Relaxed structures: Nb3Sb

Biaxial strain was applied to Nb3Sb in the (001) plane. Positive strain is tensile. The atoms and the rest of the lattice relaxed, so that the only stress is the imposed one.

Nb3Sb (Pm-3n), -1.6% biaxial strain in the (001) plane, relaxed in PBEsol (VASP):
{"group": "P4_2/mmc", "cell": {"a": 5.151, "c": 5.296}, "sites": [["Nb", "2e", 0, 0, 0.25], ["Nb", "4k", 0.2485, 0.5, 0.5], ["Sb", "2c", 0, 0.5, 0]]}

Nb3Sb (Pm-3n), -0.8% biaxial strain in the (001) plane, relaxed in PBEsol (VASP):
{"group": "P4_2/mmc", "cell": {"a": 5.193, "c": 5.265}, "sites": [["Nb", "2e", 0, 0, 0.25], ["Nb", "4k", 0.2493, 0.5, 0.5], ["Sb", "2c", 0, 0.5, 0]]}

Nb3Sb (Pm-3n), +0.8% biaxial strain in the (001) plane, relaxed in PBEsol (VASP):
{"group": "P4_2/mmc", "cell": {"a": 5.277, "c": 5.206}, "sites": [["Nb", "2e", 0, 0, 0.25], ["Nb", "4k", 0.2507, 0.5, 0.5], ["Sb", "2c", 0, 0.5, 0]]}

Nb3Sb (Pm-3n), +1.6% biaxial strain in the (001) plane, relaxed in PBEsol (VASP):
{"group": "P4_2/mmc", "cell": {"a": 5.319, "c": 5.179}, "sites": [["Nb", "2e", 0, 0, 0.25], ["Nb", "4k", 0.2514, 0.5, 0.5], ["Sb", "2c", 0, 0.5, 0]]}

Nb3Sb (Pm-3n), +1.6% biaxial strain in the (001) plane, other dimensions held, relaxed in PBEsol (VASP):
{"group": "P4_2/mmc", "cell": {"a": 5.319, "c": 5.235}, "sites": [["Nb", "2e", 0, 0, 0.25], ["Nb", "4k", 0.2508, 0.5, 0.5], ["Sb", "2c", 0, 0.5, 0]]}
